Relaxed structures: Rb2SrCdSb2

In Rb2SrCdSb2, every Rb atom was replaced by Na, K or Cs. Each began in the structure of Rb2SrCdSb2, and the atoms and the lattice relaxed within its symmetry.

Rb2SrCdSb2 (P-4m2), relaxed in MS2 (VASP):
{"group": "P-4m2", "cell": {"a": 5.171, "c": 8.71}, "sites": [["Cd", "1b", 0.5, 0.5, 0], ["Rb", "2g", 0, 0.5, 0.3542], ["Sb", "2g", 0, 0.5, 0.7927], ["Sr", "1a", 0, 0, 0]]}

Na2SrCdSb2 (P-4m2), unstable to distortion according to a learned potential, relaxed in PBEsol (our DFT code):
{"group": "P-4m2", "cell": {"a": 4.884, "c": 7.922}, "sites": [["Cd", "1b", 0.5, 0.5, 0], ["Na", "2g", 0, 0.5, 0.3637], ["Sb", "2g", 0, 0.5, 0.7595], ["Sr", "1a", 0, 0, 0]]}

Na2SrCdSb2 (P-4m2), unstable to distortion according to a learned potential, relaxed in r2SCAN (our DFT code):
{"group": "P-4m2", "cell": {"a": 4.947, "c": 7.992}, "sites": [["Cd", "1b", 0.5, 0.5, 0], ["Na", "2g", 0, 0.5, 0.3666], ["Sb", "2g", 0, 0.5, 0.7599], ["Sr", "1a", 0, 0, 0]]}

K2SrCdSb2 (P-4m2), relaxed in PBEsol (our DFT code):
{"group": "P-4m2", "cell": {"a": 5.048, "c": 8.393}, "sites": [["Cd", "1b", 0.5, 0.5, 0], ["K", "2g", 0, 0.5, 0.3553], ["Sb", "2g", 0, 0.5, 0.7813], ["Sr", "1a", 0, 0, 0]]}

K2SrCdSb2 (P-4m2), relaxed in r2SCAN (our DFT code):
{"group": "P-4m2", "cell": {"a": 5.117, "c": 8.481}, "sites": [["Cd", "1b", 0.5, 0.5, 0], ["K", "2g", 0, 0.5, 0.3561], ["Sb", "2g", 0, 0.5, 0.7819], ["Sr", "1a", 0, 0, 0]]}

K2SrCdSb2 (P-4m2), relaxed in MS2 (VASP):
{"group": "P-4m2", "cell": {"a": 5.092, "c": 8.469}, "sites": [["Cd", "1b", 0.5, 0.5, 0], ["K", "2g", 0, 0.5, 0.3553], ["Sb", "2g", 0, 0.5, 0.7829], ["Sr", "1a", 0, 0, 0]]}

Cs2SrCdSb2 (P-4m2), relaxed in PBEsol (our DFT code):
{"group": "P-4m2", "cell": {"a": 5.182, "c": 8.889}, "sites": [["Cd", "1b", 0.5, 0.5, 0], ["Cs", "2g", 0, 0.5, 0.3551], ["Sb", "2g", 0, 0.5, 0.8003], ["Sr", "1a", 0, 0, 0]]}

Cs2SrCdSb2 (P-4m2), relaxed in r2SCAN (our DFT code):
{"group": "P-4m2", "cell": {"a": 5.271, "c": 9.051}, "sites": [["Cd", "1b", 0.5, 0.5, 0], ["Cs", "2g", 0, 0.5, 0.3562], ["Sb", "2g", 0, 0.5, 0.8032], ["Sr", "1a", 0, 0, 0]]}

Cs2SrCdSb2 (P-4m2), relaxed in MS2 (VASP):
{"group": "P-4m2", "cell": {"a": 5.242, "c": 9.035}, "sites": [["Cd", "1b", 0.5, 0.5, 0], ["Cs", "2g", 0, 0.5, 0.3548], ["Sb", "2g", 0, 0.5, 0.8036], ["Sr", "1a", 0, 0, 0]]}

K2SrCdSb2 (P-4m2), held on the lattice of Rb2SrCdSb2, relaxed in HSE06 (our DFT code):
{"group": "P-4m2", "cell": {"a": 5.2, "c": 8.738}, "sites": [["Cd", "1b", 0.5, 0.5, 0], ["K", "2g", 0, 0.5, 0.3557], ["Sb", "2g", 0, 0.5, 0.789], ["Sr", "1a", 0, 0, 0]]}

K2SrCdSb2 (P-4m2), held on the lattice of Rb2SrCdSb2, relaxed in PBEsol (our DFT code):
{"group": "P-4m2", "cell": {"a": 5.118, "c": 8.612}, "sites": [["Cd", "1b", 0.5, 0.5, 0], ["K", "2g", 0, 0.5, 0.354], ["Sb", "2g", 0, 0.5, 0.7864], ["Sr", "1a", 0, 0, 0]]}

K2SrCdSb2 (P-4m2), held on the lattice of Rb2SrCdSb2, relaxed in r2SCAN (our DFT code):
{"group": "P-4m2", "cell": {"a": 5.196, "c": 8.719}, "sites": [["Cd", "1b", 0.5, 0.5, 0], ["K", "2g", 0, 0.5, 0.3548], ["Sb", "2g", 0, 0.5, 0.7873], ["Sr", "1a", 0, 0, 0]]}

K2SrCdSb2 (P-4m2), held on the lattice of Rb2SrCdSb2, relaxed in MS2 (VASP):
{"group": "P-4m2", "cell": {"a": 5.171, "c": 8.71}, "sites": [["Cd", "1b", 0.5, 0.5, 0], ["K", "2g", 0, 0.5, 0.3537], ["Sb", "2g", 0, 0.5, 0.7884], ["Sr", "1a", 0, 0, 0]]}
